Relaxed structures: CuAl2Se4

In CuAl2Se4, every Cu atom was replaced by Pd or Cd. Each began in the structure of CuAl2Se4, and the atoms and the lattice relaxed within its symmetry.

CuAl2Se4 (P-42m), relaxed in mBEEF (VASP):
{"group": "P-42m", "cell": {"a": 5.32, "c": 5.885}, "sites": [["Al", "2f", 0, 0.5, 0.5], ["Cu", "1a", 0, 0, 0], ["Se", "4n", 0.2582, 0.2582, 0.2489]]}

PdAl2Se4 (P-42m), relaxed in PBEsol (our DFT code):
{"group": "P-42m", "cell": {"a": 5.203, "c": 6.041}, "sites": [["Al", "2f", 0, 0.5, 0.5], ["Pd", "1a", 0, 0, 0], ["Se", "4n", 0.27, 0.27, 0.2452]]}

PdAl2Se4 (P-42m), relaxed in mBEEF (VASP):
{"group": "P-42m", "cell": {"a": 5.3, "c": 6.136}, "sites": [["Al", "2f", 0, 0.5, 0.5], ["Pd", "1a", 0, 0, 0], ["Se", "4n", 0.2598, 0.2598, 0.2577]]}

CdAl2Se4 (P-42m), relaxed in r2SCAN (our DFT code):
{"group": "P-42m", "cell": {"a": 5.492, "c": 6.02}, "sites": [["Al", "2f", 0, 0.5, 0.5], ["Cd", "1a", 0, 0, 0], ["Se", "4n", 0.2715, 0.2715, 0.2629]]}

CdAl2Se4 (P-42m), relaxed in PBEsol (our DFT code):
{"group": "P-42m", "cell": {"a": 5.459, "c": 5.921}, "sites": [["Al", "2f", 0, 0.5, 0.5], ["Cd", "1a", 0, 0, 0], ["Se", "4n", 0.2759, 0.2759, 0.2562]]}

CdAl2Se4 (P-42m), relaxed in mBEEF (VASP):
{"group": "P-42m", "cell": {"a": 5.505, "c": 6.111}, "sites": [["Al", "2f", 0, 0.5, 0.5], ["Cd", "1a", 0, 0, 0], ["Se", "4n", 0.2679, 0.2679, 0.2686]]}

CdAl2Se4 (P-42m), held on the lattice of CuAl2Se4, relaxed in r2SCAN (our DFT code):
{"group": "P-42m", "cell": {"a": 5.294, "c": 5.839}, "sites": [["Al", "2f", 0, 0.5, 0.5], ["Cd", "1a", 0, 0, 0], ["Se", "4n", 0.2792, 0.2792, 0.2536]]}

CdAl2Se4 (P-42m), held on the lattice of CuAl2Se4, relaxed in PBEsol (our DFT code):
{"group": "P-42m", "cell": {"a": 5.233, "c": 5.794}, "sites": [["Al", "2f", 0, 0.5, 0.5], ["Cd", "1a", 0, 0, 0], ["Se", "4n", 0.2842, 0.2842, 0.2472]]}

CdAl2Se4 (P-42m), held on the lattice of CuAl2Se4, relaxed in mBEEF (VASP):
{"group": "P-42m", "cell": {"a": 5.318, "c": 5.887}, "sites": [["Al", "2f", 0, 0.5, 0.5], ["Cd", "1a", 0, 0, 0], ["Se", "4n", 0.2758, 0.2758, 0.2587]]}
